Relaxed structures from a DFT study of interstitial W in Al2O3 (R-3c)

They can include metastable forms and reference structures, such as a clean host or a free molecule. Learned potentials proposed many of the starting structures, and made any amorphous part.

A periodic cell (Al76O114W, charge +5, atomic moments summing to 0.9 μB), relaxed in r2SCAN:
191
Lattice="7.1392 9.6176 4.3319 11.8987 -1.3739 -4.3319 -4.7595 10.9915 -4.3319" pbc="T T T"
O 7.826 8.11 -7.605
O 5.48 9.713 -7.58
O 8.065 10.976 -7.594
Al 7.126 9.646 -6.734
Al 6.974 6.956 -6.269
Al 9.512 10.999 -6.253
Al 4.754 10.98 -6.247
W 9.519 5.496 -6.046
O 8.712 3.998 -5.398
O 6.24 5.495 -5.424
O 4.036 6.762 -5.425
O 8.626 6.944 -5.398
O 11.158 8.336 -5.424
O 1.664 8.363 -5.433
O 6.366 8.397 -5.41
O 3.829 9.629 -5.406
O 8.59 9.626 -5.416
O 1.646 10.884 -5.401
O 6.404 10.89 -5.413
O 11.173 10.876 -5.418
O 4.027 12.509 -5.413
O 8.795 12.478 -5.417
O 6.207 13.727 -5.398
O 10.984 13.736 -5.413
O 8.789 14.994 -5.401
Al 0.083 8.312 -4.604
Al 4.732 8.26 -4.556
Al 7.157 12.349 -4.571
Al 2.37 12.374 -4.576
Al 11.88 12.356 -4.576
Al 9.518 16.474 -4.577
Al 7.063 4.093 -4.504
Al 11.963 4.07 -4.505
Al 9.532 8.325 -4.505
Al 11.898 1.345 -4.093
Al 4.735 5.512 -4.094
Al 7.127 9.633 -4.082
Al 11.925 9.632 -4.094
Al -2.413 9.716 -4.072
Al 2.411 9.651 -4.093
Al 4.792 13.683 -4.093
Al 9.525 13.728 -4.096
Al 11.855 17.871 -4.093
O 10.252 1.238 -3.258
O 3.094 5.39 -3.262
O 0.731 7.029 -3.274
O 5.466 6.991 -3.258
O 12.841 8.26 -3.258
O 0.712 9.532 -3.267
O 3.118 11.13 -3.252
O 12.64 11.114 -3.263
O 10.448 12.368 -3.251
O -1.652 13.621 -3.251
O 7.877 13.607 -3.251
O 5.505 15.226 -3.283
O 12.808 16.46 -3.267
O 10.221 17.744 -3.252
O 8.064 0.001 -3.234
O 12.633 2.832 -3.241
O 7.845 2.855 -3.232
O 5.655 4.133 -3.24
O 10.451 4.077 -3.239
O 7.824 5.399 -3.238
O 12.643 5.367 -3.232
O 10.283 7.013 -3.239
O -1.562 8.224 -3.205
O 3.293 8.26 -3.247
O 8.069 8.267 -3.232
O 5.488 9.505 -3.234
O 10.27 9.525 -3.24
O -1.648 11.115 -3.242
O 7.874 11.101 -3.243
O 0.938 12.391 -3.242
O 5.696 12.361 -3.229
O 12.616 13.624 -3.242
O 3.146 13.684 -3.249
O 15.078 15.144 -3.205
O 10.219 15.226 -3.242
O 7.995 16.492 -3.25
Al 9.52 5.496 -2.686
Al 4.737 2.74 -2.408
Al 9.511 2.674 -2.433
Al 14.299 2.733 -2.408
Al 2.411 6.868 -2.401
Al 7.08 6.915 -2.432
Al 11.968 6.9 -2.432
Al -0.002 11.041 -2.403
Al 4.769 10.983 -2.406
Al 9.523 11.017 -2.408
Al 14.261 10.967 -2.401
Al 2.312 15.106 -2.441
Al 7.181 15.058 -2.442
Al 11.858 15.087 -2.403
Al 9.523 19.247 -2.405
Al 4.76 16.488 -2.172
Al 4.772 0.019 -1.923
Al 2.391 4.125 -1.921
Al 7.063 4.121 -1.91
Al 11.939 4.056 -1.911
Al 14.292 8.246 -1.915
Al 0.158 8.345 -1.938
Al 4.753 8.255 -1.914
Al 9.556 8.312 -1.91
Al 16.667 12.179 -1.938
Al 7.15 12.346 -1.923
Al 2.385 12.351 -1.935
Al 11.897 12.356 -1.921
Al -0.022 16.489 -1.923
Al 9.529 16.499 -1.936
O 8.822 4.132 -1.219
O 11.048 5.573 -1.22
O 8.688 6.782 -1.22
O 4.025 1.482 -1.081
O 1.453 2.748 -1.086
O 6.211 2.754 -1.069
O -0.739 4.031 -1.092
O 4.03 4.006 -1.085
O 1.662 5.61 -1.084
O 6.404 5.623 -1.066
O 15.93 5.601 -1.069
O -0.678 6.92 -1.066
O 3.849 6.871 -1.082
O 13.332 6.851 -1.08
O 6.441 8.121 -1.08
O 11.187 8.13 -1.066
O 15.924 8.119 -1.074
O 1.709 8.151 -1.078
O 4.046 9.732 -1.074
O 8.799 9.732 -1.068
O 13.545 9.72 -1.081
O 15.723 10.933 -1.078
O 1.458 10.986 -1.093
O 6.224 10.995 -1.069
O 10.974 10.995 -1.085
O 4.031 12.239 -1.101
O 13.547 12.244 -1.084
O 8.79 12.262 -1.08
O 1.692 13.864 -1.086
O 6.415 13.888 -1.073
O 11.173 13.856 -1.086
O 8.566 15.142 -1.087
O 1.681 16.354 -1.073
O 6.184 19.221 -1.073
O 3.977 15.203 -0.989
O 6.264 16.452 -0.989
O 4.039 17.808 -0.989
Al 4.778 13.634 -0.272
Al 2.28 17.899 -0.272
Al 2.382 1.397 -0.244
Al 4.736 5.49 -0.24
Al 9.519 5.496 -0.195
Al 2.408 9.635 -0.225
Al 7.152 9.623 -0.244
Al 11.906 9.642 -0.24
Al 16.659 9.585 -0.225
Al 9.538 13.728 -0.244
Al 4.76 16.487 0.137
Al 4.747 2.75 0.236
Al 7.074 6.871 0.24
Al 11.933 6.927 0.24
Al 4.773 10.948 0.239
Al 9.527 11.002 0.236
Al 2.4 6.874 0.25
Al 14.272 10.974 0.251
Al 2.312 15.035 0.26
Al 7.242 15.094 0.259
O 8.054 5.482 1.049
O 10.24 6.772 1.049
O 5.467 4.237 1.081
O 3.297 5.493 1.088
O 5.477 6.75 1.103
O 7.898 8.296 1.083
O 3.108 8.357 1.098
O 12.626 8.37 1.103
O 5.701 9.597 1.08
O 10.456 9.636 1.081
O 3.128 10.881 1.084
O 7.883 10.854 1.09
O 12.627 10.887 1.089
O 5.519 12.479 1.065
O 10.243 12.482 1.081
O 3.343 13.714 1.058
O 8.071 13.732 1.09
O 5.524 15.103 1.127
Al 4.748 8.241 1.926
Al 9.547 8.308 1.89
Al 7.183 12.343 1.929
Al 7.124 9.621 2.397
O 6.204 8.251 3.231
O 8.781 9.465 3.246
O 6.406 11.107 3.239

A periodic cell (Al32O48W, charge +6), relaxed in r2SCAN:
81
Lattice="-4.7595 -8.2436 0 -9.5189 0 0 -4.7595 -2.7479 -8.6638" pbc="T T T"
Al -14.333 -8.252 -8.42
Al -9.532 -8.276 -8.414
Al -7.138 -4.18 -8.407
Al -11.929 -4.181 -8.223
O -13.386 -9.658 -7.661
O -11.216 -8.344 -7.656
O -15.951 -8.416 -7.562
O -13.577 -6.829 -7.551
O -8.804 -6.802 -7.569
O -6.236 -5.536 -7.571
O -6.404 -2.674 -7.633
O -8.656 -9.658 -7.533
O -10.968 -5.526 -7.508
O -13.574 -4.306 -7.529
O -8.777 -4.273 -7.533
O -11.224 -2.67 -7.512
Al -9.542 -2.773 -6.973
Al -11.914 -6.893 -6.763
Al -7.152 -6.918 -6.753
Al -4.78 -2.822 -6.761
Al -11.899 -9.631 -6.628
Al -16.732 -9.635 -6.274
Al -14.319 -5.551 -6.285
Al -9.512 -5.614 -6.279
O -14.973 -9.75 -5.405
O -10.38 -9.712 -5.383
O -12.643 -8.352 -5.368
O -7.857 -8.167 -5.398
O -15.258 -6.853 -5.407
O -10.492 -6.93 -5.373
O -12.684 -5.748 -5.407
O -7.923 -5.644 -5.378
O -10.291 -4.051 -5.396
O -5.456 -4.017 -5.393
O -12.825 -2.779 -5.365
O -7.96 -2.739 -5.368
Al -9.453 -8.232 -4.59
Al -14.36 -8.129 -4.587
Al -12.096 -4.282 -4.602
Al -7.045 -4.274 -4.632
Al -7.097 -1.405 -4.32
Al -7.182 -6.902 -4.068
W -9.663 -2.845 -4.089
Al -11.899 -6.854 -4.041
Al -4.696 -2.797 -4.042
O -11.196 -5.353 -3.258
O -8.643 -4.138 -3.261
O -6.448 -2.766 -3.256
O -8.669 -1.397 -3.261
O -11.12 -8.376 -3.226
O -6.2 -8.292 -3.246
O -13.557 -7.06 -3.244
O -8.857 -7.027 -3.237
O -6.449 -5.37 -3.237
O -3.832 -4.165 -3.219
O -11.2 -2.805 -3.193
O -4.075 -1.275 -3.244
Al -4.782 -5.539 -2.392
Al -9.604 -5.599 -2.337
Al -2.455 -1.316 -2.325
Al -7.12 -1.423 -1.991
Al -9.539 -8.286 -1.892
Al -14.326 -8.224 -1.835
Al -11.98 -4.203 -1.797
Al -7.116 -4.194 -1.831
O -7.9 -8.385 -1.083
O -10.319 -6.825 -1.088
O -5.529 -6.752 -1.108
O -12.869 -5.574 -1.062
O -8.13 -5.524 -1.135
O -10.288 -4.269 -1.093
O -5.48 -4.24 -1.091
O -3.124 -2.655 -1.078
O -10.442 -1.414 -1.104
O -12.695 -8.416 -0.992
O -7.874 -2.728 -1.014
O -5.67 -1.377 -0.963
Al -7.177 -6.88 -0.409
Al -11.945 -6.908 -0.212
Al -9.556 -2.796 -0.22
Al -4.753 -2.795 -0.216

A periodic cell (Al76O114W, charge +6), relaxed in r2SCAN:
191
Lattice="7.1392 9.6176 4.3319 11.8987 -1.3739 -4.3319 -4.7595 10.9915 -4.3319" pbc="T T T"
O 7.87 8.117 -7.556
O 5.492 9.735 -7.568
O 8.062 10.998 -7.576
Al 7.132 9.628 -6.742
Al 7.064 6.886 -6.303
Al 9.503 11.019 -6.273
Al 4.763 10.969 -6.237
O 8.782 4.227 -5.427
O 6.268 5.484 -5.375
O 11.113 5.539 -5.374
O 4.056 6.748 -5.397
O 8.843 6.768 -5.421
O 11.16 8.171 -5.371
O 6.428 8.347 -5.392
O 1.673 8.355 -5.437
O 3.843 9.612 -5.4
O 8.579 9.655 -5.427
O 11.152 10.83 -5.406
O 1.658 10.885 -5.411
O 6.404 10.878 -5.404
O 4.012 12.465 -5.396
O 8.776 12.497 -5.421
O 6.185 13.728 -5.412
O 10.973 13.736 -5.41
O 8.811 15.029 -5.41
Al 0.005 8.256 -4.785
Al 6.935 3.991 -4.59
Al 12.03 4.007 -4.626
Al 4.763 8.247 -4.567
Al 9.452 8.388 -4.58
Al 7.136 12.352 -4.554
Al 11.89 12.377 -4.582
Al 2.37 12.351 -4.547
Al 9.563 16.479 -4.523
Al 11.965 6.88 -4.33
Al 11.887 1.35 -4.07
W 9.401 5.416 -4.115
Al 4.75 5.52 -4.081
Al 2.403 9.636 -4.109
Al 7.101 9.641 -4.083
Al -2.413 9.661 -4.127
Al 11.9 9.706 -4.068
Al 9.518 13.729 -4.075
Al 11.904 17.866 -4.075
Al 4.753 13.725 -4.038
O 7.86 2.921 -3.276
O 10.412 4.142 -3.251
O 3.124 5.371 -3.25
O 12.62 5.517 -3.275
O 10.394 6.863 -3.275
O 0.761 6.977 -3.301
O -1.466 8.244 -3.33
O 0.713 9.563 -3.324
O 10.437 12.344 -3.26
O 7.862 13.622 -3.259
O 8.072 0.005 -3.24
O 10.239 1.283 -3.235
O 12.609 2.919 -3.231
O 5.698 4.145 -3.22
O 7.875 5.49 -3.19
O 5.488 6.992 -3.224
O 8.105 8.22 -3.249
O 12.683 8.154 -3.245
O 3.277 8.251 -3.225
O 5.481 9.501 -3.235
O 10.251 9.454 -3.243
O -1.65 11.083 -3.223
O 3.098 11.104 -3.223
O 7.867 11.091 -3.243
O 12.631 11.108 -3.244
O 0.927 12.392 -3.237
O 5.682 12.361 -3.236
O -1.654 13.626 -3.24
O 3.105 13.632 -3.239
O 12.623 13.617 -3.238
O 5.475 15.221 -3.246
O 10.247 15.212 -3.236
O 14.969 15.214 -3.238
O 8.069 16.472 -3.209
O 12.812 16.474 -3.241
O 10.265 17.742 -3.227
Al -2.406 6.881 -2.689
Al 2.42 6.83 -2.453
Al 0.015 11.057 -2.456
Al 4.741 2.735 -2.391
Al 14.304 2.741 -2.385
Al 4.761 11.001 -2.402
Al 9.497 11.012 -2.39
Al 14.269 10.985 -2.405
Al 2.367 15.11 -2.403
Al 7.135 15.086 -2.408
Al 11.884 15.092 -2.412
Al 9.543 19.239 -2.4
Al 9.451 2.659 -2.323
Al 7.071 6.985 -2.3
Al 0.026 8.278 -2.315
Al 11.95 6.861 -1.995
Al 16.68 12.273 -1.989
Al 4.765 0.029 -1.912
Al 2.408 4.107 -1.939
Al 14.342 8.247 -1.866
Al 4.744 8.27 -1.922
Al 11.859 12.349 -1.945
Al 2.381 12.373 -1.916
Al 7.139 12.361 -1.912
Al 0.005 16.489 -1.907
Al 4.733 16.482 -1.919
Al 9.544 16.469 -1.907
Al 11.936 4.049 -1.804
Al 7.073 4.078 -1.814
Al 9.477 8.325 -1.818
O 4.021 1.494 -1.069
O 6.199 2.72 -1.065
O 1.446 2.79 -1.057
O -0.759 4.037 -1.064
O 4.042 4.021 -1.082
O 8.771 4.021 -1.112
O 1.7 5.647 -1.084
O 6.421 5.628 -1.076
O 15.932 5.615 -1.081
O 3.819 6.9 -1.072
O 8.617 6.876 -1.101
O 15.952 8.137 -1.066
O 1.527 8.209 -1.066
O 6.398 8.159 -1.052
O 4.041 9.738 -1.081
O 13.531 9.696 -1.091
O 8.76 9.764 -1.064
O 1.416 10.967 -1.061
O 6.209 11.001 -1.071
O 10.961 10.973 -1.097
O 15.725 10.991 -1.076
O 4.014 12.245 -1.064
O 13.51 12.188 -1.101
O 8.792 12.262 -1.079
O 1.641 13.842 -1.074
O 11.199 13.844 -1.072
O 6.409 13.851 -1.078
O 3.833 15.117 -1.061
O 8.606 15.102 -1.077
O 1.649 16.37 -1.079
O 6.399 16.363 -1.101
O 4.019 17.975 -1.072
O 6.199 19.253 -1.117
O 11.175 5.548 -1.042
O 13.399 6.895 -0.985
O 11.128 8.12 -1.013
Al 2.462 9.684 -0.25
Al 4.753 13.728 -0.278
Al 2.359 17.868 -0.273
Al 2.371 1.395 -0.245
Al 4.774 5.491 -0.228
Al 9.496 5.484 -0.201
Al 7.12 9.649 -0.204
Al 11.889 9.641 -0.211
Al 16.668 9.617 -0.223
Al 9.534 13.732 -0.249
Al 4.779 11.002 0.249
Al 14.279 10.951 0.248
Al 2.351 15.089 0.226
Al 7.17 15.084 0.208
Al 4.751 2.76 0.252
Al 2.496 6.848 0.268
Al 7.126 6.883 0.303
Al 9.513 11.004 0.256
Al 11.906 6.876 0.467
O 5.488 4.241 1.082
O 3.306 5.485 1.098
O 8.053 5.496 1.085
O 5.471 6.765 1.088
O 10.228 6.755 1.111
O 3.079 8.38 1.085
O 7.862 8.366 1.09
O 12.635 8.378 1.123
O 5.672 9.632 1.103
O 10.44 9.632 1.083
O 3.075 10.865 1.089
O 7.871 10.885 1.101
O 12.634 10.894 1.085
O 5.504 12.48 1.082
O 10.253 12.48 1.086
O 3.312 13.746 1.105
O 8.07 13.751 1.107
O 5.514 15.006 1.1
Al 4.774 8.25 1.946
Al 9.501 8.271 1.921
Al 7.167 12.357 1.924
Al 7.129 9.634 2.426
O 6.217 8.254 3.259
O 8.781 9.524 3.26
O 6.409 11.131 3.263

A periodic cell (Al76O114W, charge +5, atomic moments summing to 1 μB), relaxed in r2SCAN:
191
Lattice="7.1392 9.6176 4.3319 11.8987 -1.3739 -4.3319 -4.7595 10.9915 -4.3319" pbc="T T T"
O 7.864 8.124 -7.582
O 8.042 10.969 -7.579
O 5.482 9.678 -7.492
Al 7.162 9.591 -6.696
Al 7.11 6.867 -6.234
Al 9.526 10.998 -6.242
Al 4.748 10.985 -6.036
O 8.707 4.294 -5.413
O 6.206 5.488 -5.397
O 10.94 5.489 -5.429
O 4.025 6.752 -5.409
O 8.783 6.778 -5.404
O 6.416 8.35 -5.399
O 1.643 8.35 -5.412
O 11.179 8.356 -5.41
O 3.819 9.6 -5.371
O 8.598 9.624 -5.41
O 1.634 10.876 -5.409
O 6.421 10.883 -5.378
O 11.175 10.881 -5.42
O 4.022 12.502 -5.385
O 8.788 12.487 -5.421
O 10.976 13.746 -5.403
O 6.211 13.758 -5.413
O 8.794 15.009 -5.4
Al 4.76 8.218 -4.568
Al -0.006 8.259 -4.585
Al 9.523 8.272 -4.568
Al 2.345 12.372 -4.58
Al 7.156 12.388 -4.577
Al 11.883 12.368 -4.579
Al 7.06 4.133 -4.505
Al 11.932 4.228 -4.494
Al 9.511 16.481 -4.548
Al 4.735 5.503 -4.074
Al -2.382 9.641 -4.1
Al 2.36 9.6 -4.079
Al 7.159 9.613 -4.075
Al 11.88 9.617 -4.112
Al 9.524 13.748 -4.079
Al 4.747 13.77 -4.086
Al 11.973 1.388 -3.975
Al 9.509 5.56 -4.035
Al 11.914 17.801 -4.036
O 7.884 2.842 -3.277
O 10.43 4.136 -3.277
O -1.45 8.287 -3.26
O 5.49 9.489 -3.272
O 10.253 9.51 -3.255
O 3.086 11.113 -3.278
O 12.596 11.1 -3.262
O 5.687 12.385 -3.271
O -1.677 13.637 -3.251
O 10.256 17.775 -3.255
O 8.044 0.028 -3.159
O 10.298 1.282 -3.197
O 12.625 2.899 -3.243
O 5.665 4.114 -3.237
O 3.085 5.379 -3.238
O 7.858 5.38 -3.241
O 12.636 5.416 -3.23
O 0.712 6.984 -3.247
O 5.48 6.975 -3.236
O 10.26 7.003 -3.245
O 3.294 8.229 -3.242
O 8.065 8.245 -3.239
O 12.86 8.275 -3.238
O 0.728 9.51 -3.238
O -1.66 11.113 -3.245
O 7.877 11.113 -3.248
O 0.91 12.373 -3.242
O 10.441 12.373 -3.243
O 3.096 13.64 -3.243
O 7.868 13.635 -3.245
O 12.637 13.617 -3.229
O 5.481 15.231 -3.236
O 10.253 15.236 -3.241
O 15.012 15.213 -3.239
O 8.066 16.497 -3.242
O 12.832 16.462 -3.238
Al 4.754 10.988 -2.61
Al 4.733 2.75 -2.383
Al 9.517 2.78 -2.376
Al 14.286 2.761 -2.384
Al 2.365 6.869 -2.407
Al 7.134 6.876 -2.405
Al 11.883 6.881 -2.388
Al -2.394 7.035 -2.414
Al -0.014 10.994 -2.417
Al 9.53 10.99 -2.421
Al 14.133 10.979 -2.408
Al 2.363 15.133 -2.44
Al 7.143 15.13 -2.436
Al 11.892 15.105 -2.386
Al 9.488 19.221 -2.373
Al 2.338 12.38 -1.956
Al 7.174 12.367 -1.957
Al 4.748 0.006 -1.913
Al 2.389 4.148 -1.908
Al 7.124 4.133 -1.89
Al 11.906 4.138 -1.876
Al 4.748 8.214 -1.943
Al 9.526 8.247 -1.929
Al 14.199 8.188 -1.897
Al 0.006 8.257 -1.938
Al 11.87 12.382 -1.922
W 16.689 12.471 -1.945
Al -0.01 16.47 -1.917
Al 4.758 16.522 -1.946
Al 9.52 16.485 -1.914
O 3.976 9.719 -1.153
O 4.037 12.281 -1.151
O 4.019 1.495 -1.076
O 1.399 2.734 -1.069
O 6.206 2.753 -1.083
O -0.741 4.002 -1.059
O 4.014 4.013 -1.07
O 8.786 4.02 -1.086
O 1.625 5.602 -1.067
O 6.401 5.618 -1.08
O 11.162 5.615 -1.079
O 15.924 5.644 -1.076
O 3.821 6.871 -1.066
O 8.586 6.885 -1.083
O 13.349 6.856 -1.067
O 1.631 8.11 -1.072
O 11.182 8.136 -1.089
O 6.385 8.155 -1.065
O 15.932 8.269 -1.08
O 8.819 9.732 -1.089
O 13.577 9.733 -1.083
O 15.851 10.861 -1.055
O 1.484 11 -1.06
O 6.239 10.965 -1.143
O 10.991 10.997 -1.08
O 8.787 12.249 -1.065
O 13.597 12.227 -1.091
O 6.409 13.828 -1.066
O 11.171 13.846 -1.065
O 1.659 13.863 -1.065
O 8.594 15.102 -1.084
O 3.811 15.158 -1.086
O 1.64 16.396 -1.082
O 6.405 16.372 -1.084
O 4.022 17.992 -1.091
O 6.21 19.242 -1.089
Al 4.734 13.793 -0.466
Al 2.335 9.574 -0.283
Al 7.2 9.599 -0.298
Al 2.399 1.368 -0.219
Al 4.753 5.492 -0.239
Al 9.511 5.512 -0.248
Al 11.879 9.609 -0.229
Al 9.526 13.732 -0.24
Al 2.39 17.869 -0.233
Al 4.752 10.963 -0.143
Al 2.396 6.869 0.25
Al 7.134 6.859 0.229
Al 16.672 9.585 0.171
Al 9.548 10.988 0.223
Al 7.19 15.146 0.188
Al 2.326 15.167 0.201
Al 4.744 2.755 0.253
Al 11.894 6.873 0.256
Al 14.215 10.984 0.319
O 5.467 15.081 1.042
O 5.474 4.236 1.088
O 3.3 5.513 1.104
O 8.059 5.507 1.076
O 5.492 6.746 1.08
O 10.242 6.765 1.078
O 3.111 8.395 1.102
O 7.832 8.363 1.085
O 12.628 8.366 1.077
O 10.432 9.618 1.08
O 5.551 9.684 1.104
O 7.859 10.823 1.076
O 12.594 10.886 1.089
O 3.256 10.97 1.122
O 5.52 12.305 1.121
O 10.209 12.477 1.108
O 3.323 13.688 1.071
O 8.017 13.753 1.1
Al 4.748 8.139 1.918
Al 9.539 8.241 1.915
Al 7.3 12.309 1.874
Al 4.765 10.927 2.18
Al 7.211 9.534 2.423
O 6.185 8.258 3.248
O 6.287 11.038 3.222
O 8.797 9.518 3.256

A periodic cell (Al32O48W, charge +3, atomic moments summing to 2.8 μB), relaxed in r2SCAN:
81
Lattice="-4.7595 -8.2436 0 -9.5189 0 0 -4.7595 -2.7479 -8.6638" pbc="T T T"
Al -14.318 -8.263 -8.411
Al -9.546 -8.305 -8.425
Al -11.953 -4.116 -8.41
O -8.749 -6.823 -7.656
O -8.608 -9.623 -7.565
O -15.94 -8.404 -7.573
O -11.203 -8.409 -7.562
O -13.635 -6.754 -7.561
O -11.09 -5.563 -7.649
O -11.217 -2.655 -7.559
O -13.361 -9.634 -7.549
O -6.376 -5.413 -7.541
O -13.613 -4.254 -7.546
O -8.649 -4.107 -7.547
O -6.436 -2.78 -7.548
Al -7.134 -6.978 -6.762
Al -11.98 -6.92 -6.725
Al -9.617 -2.66 -6.719
Al -4.711 -2.721 -6.733
Al -7.124 -4.1 -6.458
Al -16.693 -9.624 -6.233
Al -11.918 -9.545 -6.207
Al -14.233 -5.538 -6.214
W -9.585 -5.529 -6.246
O -10.279 -9.774 -5.407
O -15.023 -9.705 -5.4
O -12.712 -8.144 -5.404
O -7.902 -8.091 -5.418
O -10.586 -7.035 -5.372
O -15.237 -6.859 -5.423
O -12.632 -5.617 -5.4
O -5.606 -4.056 -5.405
O -12.877 -2.757 -5.395
O -7.958 -2.826 -5.399
O -7.731 -5.437 -5.319
O -10.312 -3.854 -5.345
Al -14.318 -8.233 -4.56
Al -9.553 -8.27 -4.548
Al -11.952 -4.128 -4.539
Al -7.15 -6.868 -4.058
Al -7.157 -4.105 -4.146
Al -4.781 -2.732 -4.058
Al -11.94 -6.896 -4.042
Al -9.597 -2.731 -4.015
O -6.234 -8.243 -3.272
O -8.826 -6.952 -3.275
O -3.9 -4.139 -3.257
O -4.072 -1.242 -3.271
O -11.013 -8.267 -3.205
O -13.593 -6.994 -3.234
O -11.202 -5.383 -3.245
O -11.237 -2.868 -3.235
O -8.805 -1.276 -3.248
O -6.452 -5.418 -3.122
O -8.655 -4.085 -3.14
O -6.388 -2.852 -3.133
Al -2.42 -1.36 -2.56
Al -9.574 -5.51 -2.383
Al -4.773 -5.521 -2.378
Al -7.176 -1.367 -2.365
Al -14.296 -8.249 -1.924
Al -9.575 -8.24 -1.921
Al -11.936 -4.146 -1.921
Al -7.183 -4.14 -1.715
O -7.886 -8.326 -1.152
O -12.664 -8.375 -1.058
O -10.274 -6.766 -1.07
O -12.853 -5.526 -1.092
O -3.193 -2.643 -1.144
O -10.457 -1.413 -1.141
O -5.525 -6.814 -1.032
O -8.124 -5.504 -1.021
O -5.519 -4.296 -1.041
O -10.315 -4.228 -1.033
O -7.903 -2.626 -1.042
O -5.685 -1.375 -1.025
Al -4.818 -2.815 -0.307
Al -11.925 -6.885 -0.248
Al -7.19 -6.865 -0.238
Al -9.537 -2.754 -0.244
Al -2.417 -1.379 -0.115

A periodic cell (Al32O48W, charge +6), relaxed in HSE06:
81
Lattice="-4.7595 -8.2436 0 -9.5189 0 0 -4.7595 -2.7479 -8.6638" pbc="T T T"
Al -9.564 -8.328 -8.521
Al -11.96 -4.09 -8.521
Al -7.091 -4.134 -8.522
Al -14.298 -8.265 -8.27
O -8.606 -9.63 -7.618
O -11.156 -8.337 -7.567
O -8.677 -6.896 -7.616
O -11.165 -5.572 -7.614
O -6.285 -5.508 -7.567
O -13.566 -4.268 -7.617
O -8.774 -4.081 -7.615
O -11.173 -2.703 -7.567
O -6.443 -2.652 -7.618
O -13.336 -9.6 -7.535
O -15.935 -8.43 -7.534
O -13.623 -6.763 -7.534
W -9.537 -5.516 -6.903
Al -4.779 -2.769 -6.882
Al -12.055 -6.988 -6.708
Al -7.006 -6.962 -6.708
Al -9.553 -2.601 -6.709
Al -16.711 -9.652 -6.264
Al -11.891 -9.661 -6.264
Al -14.292 -5.483 -6.263
O -10.252 -9.751 -5.46
O -10.322 -6.796 -5.464
O -8.04 -5.558 -5.465
O -10.254 -4.203 -5.464
O -5.517 -4.02 -5.46
O -12.848 -2.783 -5.46
O -15.044 -9.78 -5.389
O -12.615 -8.156 -5.39
O -7.881 -8.143 -5.368
O -15.236 -6.862 -5.389
O -12.639 -5.642 -5.368
O -8.095 -2.771 -5.369
Al -14.298 -8.265 -4.571
Al -9.539 -8.339 -4.593
Al -11.982 -4.106 -4.593
Al -7.095 -4.107 -4.592
Al -9.539 -5.518 -4.359
Al -4.779 -2.77 -4.319
Al -7.084 -6.955 -4.039
Al -12.01 -6.924 -4.04
Al -9.52 -2.673 -4.039
O -6.216 -8.298 -3.253
O -10.951 -8.226 -3.294
O -13.607 -7.003 -3.253
O -8.829 -6.867 -3.293
O -11.064 -5.455 -3.292
O -6.487 -5.386 -3.294
O -8.722 -4.227 -3.294
O -11.177 -2.94 -3.295
O -8.792 -1.249 -3.254
O -3.917 -4.062 -3.194
O -6.327 -2.868 -3.193
O -4.09 -1.376 -3.194
Al -4.817 -5.561 -2.443
Al -2.342 -1.408 -2.443
Al -7.176 -1.341 -2.443
Al -9.538 -5.519 -2.044
Al -14.298 -8.265 -1.909
Al -9.559 -8.229 -1.882
Al -7.181 -4.181 -1.881
Al -11.875 -4.145 -1.882
Al -4.778 -2.77 -1.785
O -12.633 -8.36 -1.112
O -7.891 -8.363 -1.133
O -5.531 -6.778 -1.112
O -12.825 -5.523 -1.133
O -5.506 -4.274 -1.146
O -7.9 -2.671 -1.133
O -3.111 -2.65 -1.147
O -10.451 -1.417 -1.112
O -5.717 -1.388 -1.146
O -10.254 -6.797 -1.006
O -8.073 -5.499 -1.006
O -10.287 -4.261 -1.005
Al -11.933 -6.884 -0.237
Al -7.158 -6.909 -0.237
Al -9.524 -2.761 -0.237

A periodic cell (Al32O48W, charge +5, net moment 1 μB), relaxed in HSE06:
81
Lattice="-4.7595 -8.2436 0 -9.5189 0 0 -4.7595 -2.7479 -8.6638" pbc="T T T"
Al -14.263 -8.2 -8.432
Al -11.931 -4.061 -8.424
Al -7.076 -4.074 -8.422
O -13.296 -9.53 -7.561
O -15.926 -8.377 -7.562
O -13.598 -6.723 -7.565
O -10.944 -5.525 -7.563
O -13.533 -4.232 -7.556
O -8.801 -4.127 -7.585
O -8.708 -9.514 -7.548
O -11.012 -8.249 -7.536
O -8.76 -6.887 -7.533
O -6.226 -5.443 -7.539
O -11.19 -2.595 -7.549
O -6.397 -2.569 -7.539
Al -6.979 -6.886 -6.783
Al -12.033 -6.863 -6.738
Al -4.755 -2.808 -6.743
Al -9.516 -2.579 -6.74
Al -9.505 -8.272 -6.47
W -9.487 -5.377 -6.25
Al -16.601 -9.649 -6.207
Al -11.943 -9.637 -6.208
Al -14.279 -5.451 -6.226
O -14.982 -9.684 -5.393
O -10.225 -9.567 -5.39
O -7.985 -8.159 -5.414
O -12.59 -8.104 -5.411
O -10.323 -6.97 -5.369
O -15.239 -6.85 -5.397
O -12.583 -5.607 -5.415
O -7.872 -5.587 -5.395
O -10.316 -3.91 -5.416
O -5.49 -3.944 -5.396
O -12.847 -2.706 -5.406
O -8.089 -2.739 -5.399
Al -14.26 -8.213 -4.558
Al -11.941 -4.089 -4.524
Al -7.101 -4.005 -4.495
Al -9.494 -8.237 -4.147
Al -4.729 -2.723 -4.052
Al -11.918 -6.85 -4.025
Al -7.078 -6.853 -3.992
Al -9.511 -2.668 -4.006
O -13.565 -6.963 -3.278
O -11.131 -5.365 -3.276
O -6.418 -5.317 -3.282
O -3.814 -4.093 -3.262
O -6.216 -8.246 -3.249
O -8.722 -6.941 -3.162
O -8.589 -4.082 -3.25
O -11.168 -2.835 -3.233
O -6.389 -2.782 -3.242
O -8.77 -1.207 -3.225
O -10.977 -8.174 -3.132
O -4.033 -1.275 -3.126
Al -4.755 -5.467 -2.577
Al -9.503 -5.445 -2.38
Al -2.347 -1.361 -2.372
Al -7.148 -1.333 -2.372
Al -14.271 -8.228 -1.916
Al -11.858 -4.095 -1.919
Al -7.159 -4.078 -1.907
Al -9.503 -8.199 -1.714
O -5.528 -6.729 -1.158
O -5.465 -4.18 -1.153
O -12.791 -5.496 -1.143
O -10.234 -4.209 -1.068
O -7.846 -2.597 -1.056
O -10.429 -1.344 -1.059
O -7.845 -8.35 -1.021
O -12.643 -8.302 -1.033
O -10.213 -6.705 -1.029
O -8.023 -5.447 -1.041
O -3.084 -2.636 -1.032
O -5.702 -1.322 -1.013
Al -4.757 -2.7 -0.415
Al -7.138 -6.858 -0.252
Al -11.859 -6.832 -0.256
Al -9.506 -2.721 -0.248
Al -4.755 -5.49 -0.127
